Orthorhombic HgMnTe2 from first principles

HgMnTe2 was modelled from CdMnTe2 (P4/mmm) by replacing Cd by Hg.

We optimised the atoms and lattice with plane-wave PBEsol in GPAW, keeping the symmetry. We then ran LAK (VASP) on the result. For comparison we relaxed it with the machine-learned potential PET-OMat-S.

Computing times, on virtual CPUs of a shared server
Method | k-points | One run
PBEsol (GPAW) | 9×6×6 | 2.7 min on 8 CPUs
LAK (VASP) | 9×6×6 | not given
HSE03 (VASP) | 5×3×3 | not given
PET-OMat-S | n/a | under 1 s on 1 CPU
One run is the wall time to compute the 8-atom cell from scratch, at fixed geometry with those k-points, plus any analysis of its bands, orbitals and charges, which differs between methods.

A machine-learned potential finds that this structure, once disturbed, distorts and gains at least 33 meV per atom. The relaxed crystal lies within 0.1 Å of the higher symmetry P4/mmm. In a test of crystals so near a higher symmetry, about one in twenty had stopped over 1 meV per atom short of its minimum. The density of states is a broadened average over interpolated bands, and can be 20% or more from the value at the Fermi level itself. The formation energy's elemental references include antiferromagnetic fcc Mn. Bulk HgMnTe2 was computed with one antiparallel order, which can lower its symmetry. At its relaxed geometry under PBEsol, the parallel order ends within 15 meV per magnetic atom, so the true order is left open.

The crystal is orthorhombic, Pmmm (No. 47), with a = 4.128 Å, b = 4.157 Å, c = 5.884 Å. Its sites are Mn 1h (1/2, 1/2, 1/2); Hg 1a (0, 0, 0); Te 1c (0, 0, 1/2), 1f (1/2, 1/2, 0).

Property | Method and value
Formation energy (eV/atom) | PBEsol gives 0.048, PET-OMat-S gives −0.006
Volume per atom (Å³) | PBEsol gives 25.24, PET-OMat-S gives 27.04
Density of states within 0.4 eV of E_F (states/eV per atom) | PBEsol gives 0.35, LAK gives 0.27

It has no band gap in PBEsol.

At 0 K, PET-OMat-S finds a vibration that is very soft or unstable. In PBEsol it is unstable against its elements.